Relaxed structures: Fe4PtNi

Films of Fe4PtNi with (110) faces were cut to different thicknesses. Each has the bulk's composition, and bare surfaces. Indices refer to the conventional cell of the ordered crystal (Pmmm). The in-plane lattice was held at the bulk's, and all atoms relaxed.

Fe4PtNi (Pmmm), spin-polarized, relaxed in r2SCAN (doubtful: it relaxed to a cell whose proportions differ from the given one's by over 8%):
{"group": "Pmmm", "cell": {"a": 2.71, "b": 3.218, "c": 8.592}, "sites": [["Fe", "2q", 0, 0, 0.3181], ["Fe", "2t", 0.5, 0.5, 0.1575], ["Ni", "1a", 0, 0, 0], ["Pt", "1h", 0.5, 0.5, 0.5]]}

The (110) surface of Fe4PtNi (Pmmm), 4.2 Å film, spin-polarized, relaxed in PBEsol:
12
Lattice="8.0406 0 0 0 4.2983 0 0 0 15.077" pbc="T T F"
Pt 4.02 0.739 6.473
Fe 2.597 2.877 6.5
Fe 5.444 2.877 6.5
Fe 1.311 0.731 6.585
Fe 6.73 0.731 6.585
Ni 0 2.868 6.552
Ni 0 0.934 8.525
Fe 1.311 3.072 8.492
Fe 6.73 3.072 8.492
Fe 2.597 0.925 8.577
Fe 5.444 0.925 8.577
Pt 4.02 3.064 8.604

The (110) surface of Fe4PtNi (Pmmm), 4.2 Å film, spin-polarized, relaxed in r2SCAN (doubtful):
12
Lattice="8.5912 0 0 0 4.2029 0 0 0 15.077" pbc="T T F"
Fe 1.397 0.809 6.542
Pt 4.296 0.809 6.494
Fe 7.194 0.809 6.542
Fe 2.776 2.91 6.518
Fe 5.815 2.91 6.518
Ni 0 2.91 6.661
Ni 0 0.808 8.416
Fe 1.397 2.909 8.535
Fe 7.194 2.909 8.535
Fe 2.776 0.808 8.559
Fe 5.815 0.808 8.559
Pt 4.296 2.909 8.583

The (110) surface of Fe4PtNi (Pmmm), 6.2 Å film, spin-polarized, relaxed in PBEsol:
18
Lattice="8.0406 0 0 0 4.2983 0 0 0 17.154" pbc="T T F"
Pt 4.02 0.613 6.462
Fe 2.583 2.728 6.483
Fe 5.458 2.728 6.483
Fe 1.284 0.561 6.565
Fe 6.757 0.561 6.565
Ni 0 2.694 6.617
Ni 0 1.102 8.577
Fe 2.571 1.102 8.577
Fe 5.469 1.102 8.577
Fe 1.305 3.251 8.577
Pt 4.02 3.251 8.577
Fe 6.736 3.251 8.577
Ni 0 3.808 10.537
Fe 1.284 1.644 10.589
Fe 6.757 1.644 10.589
Pt 4.02 1.592 10.692
Fe 2.583 3.775 10.671
Fe 5.458 3.775 10.671

The (110) surface of Fe4PtNi (Pmmm), 6.2 Å film, spin-polarized, relaxed in r2SCAN (doubtful):
18
Lattice="8.5912 0 0 0 4.2029 0 0 0 17.154" pbc="T T F"
Fe 2.784 3.179 6.439
Fe 5.807 3.179 6.439
Fe 1.37 1.078 6.536
Pt 4.296 1.078 6.539
Fe 7.221 1.078 6.536
Ni 0 3.179 6.692
Ni 0 1.078 8.577
Fe 2.737 1.078 8.577
Fe 5.854 1.078 8.577
Fe 1.438 3.179 8.577
Pt 4.296 3.179 8.577
Fe 7.153 3.179 8.577
Ni 0 3.179 10.462
Fe 1.37 1.078 10.618
Pt 4.296 1.078 10.615
Fe 7.221 1.078 10.618
Fe 2.784 3.179 10.715
Fe 5.807 3.179 10.715

The (110) surface of Fe4PtNi (Pmmm), 8.3 Å film, spin-polarized, relaxed in PBEsol:
24
Lattice="8.0406 0 0 0 4.2983 0 0 0 19.231" pbc="T T F"
Pt 4.02 0.603 6.447
Fe 2.575 2.72 6.476
Fe 5.465 2.72 6.476
Fe 1.285 0.548 6.576
Fe 6.755 0.548 6.576
Ni 0 2.674 6.641
Ni 0 1.08 8.608
Fe 2.574 1.096 8.557
Fe 5.466 1.096 8.557
Fe 1.293 3.243 8.594
Pt 4.02 3.239 8.552
Fe 6.748 3.243 8.594
Fe 1.293 1.662 10.637
Fe 6.748 1.662 10.637
Ni 0 3.825 10.623
Pt 4.02 1.666 10.679
Fe 2.574 3.809 10.674
Fe 5.466 3.809 10.674
Ni 0 2.231 12.59
Fe 1.285 0.058 12.655
Fe 6.755 0.058 12.655
Pt 4.02 0.004 12.784
Fe 2.575 2.185 12.755
Fe 5.465 2.185 12.755

The (110) surface of Fe4PtNi (Pmmm), 8.3 Å film, spin-polarized, relaxed in r2SCAN:
24
Lattice="8.5912 0 0 0 4.2029 0 0 0 19.231" pbc="T T F"
Fe 2.773 3.128 6.443
Fe 5.818 3.128 6.443
Pt 4.296 1.025 6.517
Fe 1.368 1.025 6.553
Fe 7.223 1.025 6.553
Ni 0 3.107 6.671
Ni 0 1.142 8.602
Fe 2.744 1.183 8.561
Fe 5.847 1.183 8.561
Fe 1.391 3.283 8.575
Pt 4.296 3.262 8.551
Fe 7.2 3.283 8.575
Ni 0 3.654 10.629
Fe 1.391 1.513 10.656
Pt 4.296 1.534 10.68
Fe 7.2 1.513 10.656
Fe 2.744 3.613 10.67
Fe 5.847 3.613 10.67
Ni 0 1.689 12.56
Fe 1.368 3.771 12.678
Pt 4.296 3.771 12.714
Fe 7.223 3.771 12.678
Fe 2.773 1.668 12.788
Fe 5.818 1.668 12.788
